Relaxed structures: Sc2TiGaC

In Sc2TiGaC, every Ti atom was replaced by Zr or Nb. Each began in the structure of Sc2TiGaC, and the atoms and the lattice relaxed within its symmetry.

Sc2TiGaC (P4/mmm), relaxed in BEEF-vdW (VASP):
{"group": "P4/mmm", "cell": {"a": 4.446, "c": 4.225}, "sites": [["C", "1b", 0, 0, 0.5], ["Ga", "1c", 0.5, 0.5, 0], ["Sc", "2e", 0, 0.5, 0.5], ["Ti", "1a", 0, 0, 0]]}

Sc2TiGaC (P4/mmm), relaxed in LDA (Quantum ESPRESSO):
{"group": "P4/mmm", "cell": {"a": 4.35, "c": 4.142}, "sites": [["C", "1b", 0, 0, 0.5], ["Ga", "1c", 0.5, 0.5, 0], ["Sc", "2e", 0, 0.5, 0.5], ["Ti", "1a", 0, 0, 0]]}

Sc2TiGaC (P4/mmm), relaxed in HISS (our DFT code):
{"group": "P4/mmm", "cell": {"a": 4.416, "c": 4.176}, "sites": [["C", "1b", 0, 0, 0.5], ["Ga", "1c", 0.5, 0.5, 0], ["Sc", "2e", 0, 0.5, 0.5], ["Ti", "1a", 0, 0, 0]]}

Sc2TiGaC (P4/mmm), relaxed in WC (SIESTA):
{"group": "P4/mmm", "cell": {"a": 4.403, "c": 4.189}, "sites": [["C", "1b", 0, 0, 0.5], ["Ga", "1c", 0.5, 0.5, 0], ["Sc", "2e", 0, 0.5, 0.5], ["Ti", "1a", 0, 0, 0]]}

Sc2ZrGaC (P4/mmm), relaxed in BEEF-vdW (VASP):
{"group": "P4/mmm", "cell": {"a": 4.456, "c": 4.535}, "sites": [["C", "1b", 0, 0, 0.5], ["Ga", "1c", 0.5, 0.5, 0], ["Sc", "2e", 0, 0.5, 0.5], ["Zr", "1a", 0, 0, 0]]}

Sc2ZrGaC (P4/mmm), relaxed in LDA (Quantum ESPRESSO):
{"group": "P4/mmm", "cell": {"a": 4.36, "c": 4.456}, "sites": [["C", "1b", 0, 0, 0.5], ["Ga", "1c", 0.5, 0.5, 0], ["Sc", "2e", 0, 0.5, 0.5], ["Zr", "1a", 0, 0, 0]]}

Sc2ZrGaC (P4/mmm), relaxed in HSE06 (our DFT code):
{"group": "P4/mmm", "cell": {"a": 4.437, "c": 4.516}, "sites": [["C", "1b", 0, 0, 0.5], ["Ga", "1c", 0.5, 0.5, 0], ["Sc", "2e", 0, 0.5, 0.5], ["Zr", "1a", 0, 0, 0]]}

Sc2ZrGaC (P4/mmm), relaxed in HISS (our DFT code):
{"group": "P4/mmm", "cell": {"a": 4.427, "c": 4.508}, "sites": [["C", "1b", 0, 0, 0.5], ["Ga", "1c", 0.5, 0.5, 0], ["Sc", "2e", 0, 0.5, 0.5], ["Zr", "1a", 0, 0, 0]]}

Sc2NbGaC (P4/mmm), unstable to distortion according to a learned potential, relaxed in PBEsol (our DFT code):
{"group": "P4/mmm", "cell": {"a": 4.382, "c": 4.278}, "sites": [["C", "1b", 0, 0, 0.5], ["Ga", "1c", 0.5, 0.5, 0], ["Nb", "1a", 0, 0, 0], ["Sc", "2e", 0, 0.5, 0.5]]}

Sc2NbGaC (P4/mmm), unstable to distortion according to a learned potential, relaxed in BEEF-vdW (VASP):
{"group": "P4/mmm", "cell": {"a": 4.439, "c": 4.313}, "sites": [["C", "1b", 0, 0, 0.5], ["Ga", "1c", 0.5, 0.5, 0], ["Nb", "1a", 0, 0, 0], ["Sc", "2e", 0, 0.5, 0.5]]}

Sc2NbGaC (P4/mmm), unstable to distortion according to a learned potential, relaxed in LDA (Quantum ESPRESSO):
{"group": "P4/mmm", "cell": {"a": 4.341, "c": 4.246}, "sites": [["C", "1b", 0, 0, 0.5], ["Ga", "1c", 0.5, 0.5, 0], ["Nb", "1a", 0, 0, 0], ["Sc", "2e", 0, 0.5, 0.5]]}

Sc2NbGaC (P4/mmm), unstable to distortion according to a learned potential, relaxed in HSE06 (our DFT code):
{"group": "P4/mmm", "cell": {"a": 4.41, "c": 4.298}, "sites": [["C", "1b", 0, 0, 0.5], ["Ga", "1c", 0.5, 0.5, 0], ["Nb", "1a", 0, 0, 0], ["Sc", "2e", 0, 0.5, 0.5]]}

Sc2NbGaC (P4/mmm), unstable to distortion according to a learned potential, relaxed in HISS (our DFT code):
{"group": "P4/mmm", "cell": {"a": 4.398, "c": 4.288}, "sites": [["C", "1b", 0, 0, 0.5], ["Ga", "1c", 0.5, 0.5, 0], ["Nb", "1a", 0, 0, 0], ["Sc", "2e", 0, 0.5, 0.5]]}

Sc2NbGaC (P4/mmm), unstable to distortion according to a learned potential, relaxed in WC (SIESTA):
{"group": "P4/mmm", "cell": {"a": 4.394, "c": 4.287}, "sites": [["C", "1b", 0, 0, 0.5], ["Ga", "1c", 0.5, 0.5, 0], ["Nb", "1a", 0, 0, 0], ["Sc", "2e", 0, 0.5, 0.5]]}

Sc2ZrGaC (P4/mmm), held on the lattice of Sc2TiGaC, relaxed in r2SCAN (our DFT code):
{"group": "P4/mmm", "cell": {"a": 4.431, "c": 4.207}, "sites": [["C", "1b", 0, 0, 0.5], ["Ga", "1c", 0.5, 0.5, 0], ["Sc", "2e", 0, 0.5, 0.5], ["Zr", "1a", 0, 0, 0]]}

Sc2ZrGaC (P4/mmm), held on the lattice of Sc2TiGaC, relaxed in PBEsol (our DFT code):
{"group": "P4/mmm", "cell": {"a": 4.394, "c": 4.18}, "sites": [["C", "1b", 0, 0, 0.5], ["Ga", "1c", 0.5, 0.5, 0], ["Sc", "2e", 0, 0.5, 0.5], ["Zr", "1a", 0, 0, 0]]}

Sc2ZrGaC (P4/mmm), held on the lattice of Sc2TiGaC, relaxed in BEEF-vdW (VASP):
{"group": "P4/mmm", "cell": {"a": 4.446, "c": 4.225}, "sites": [["C", "1b", 0, 0, 0.5], ["Ga", "1c", 0.5, 0.5, 0], ["Sc", "2e", 0, 0.5, 0.5], ["Zr", "1a", 0, 0, 0]]}

Sc2ZrGaC (P4/mmm), held on the lattice of Sc2TiGaC, relaxed in LDA (Quantum ESPRESSO):
{"group": "P4/mmm", "cell": {"a": 4.35, "c": 4.142}, "sites": [["C", "1b", 0, 0, 0.5], ["Ga", "1c", 0.5, 0.5, 0], ["Sc", "2e", 0, 0.5, 0.5], ["Zr", "1a", 0, 0, 0]]}

Sc2ZrGaC (P4/mmm), held on the lattice of Sc2TiGaC, relaxed in HSE06 (our DFT code):
{"group": "P4/mmm", "cell": {"a": 4.425, "c": 4.194}, "sites": [["C", "1b", 0, 0, 0.5], ["Ga", "1c", 0.5, 0.5, 0], ["Sc", "2e", 0, 0.5, 0.5], ["Zr", "1a", 0, 0, 0]]}

Sc2ZrGaC (P4/mmm), held on the lattice of Sc2TiGaC, relaxed in HISS (our DFT code):
{"group": "P4/mmm", "cell": {"a": 4.415, "c": 4.176}, "sites": [["C", "1b", 0, 0, 0.5], ["Ga", "1c", 0.5, 0.5, 0], ["Sc", "2e", 0, 0.5, 0.5], ["Zr", "1a", 0, 0, 0]]}
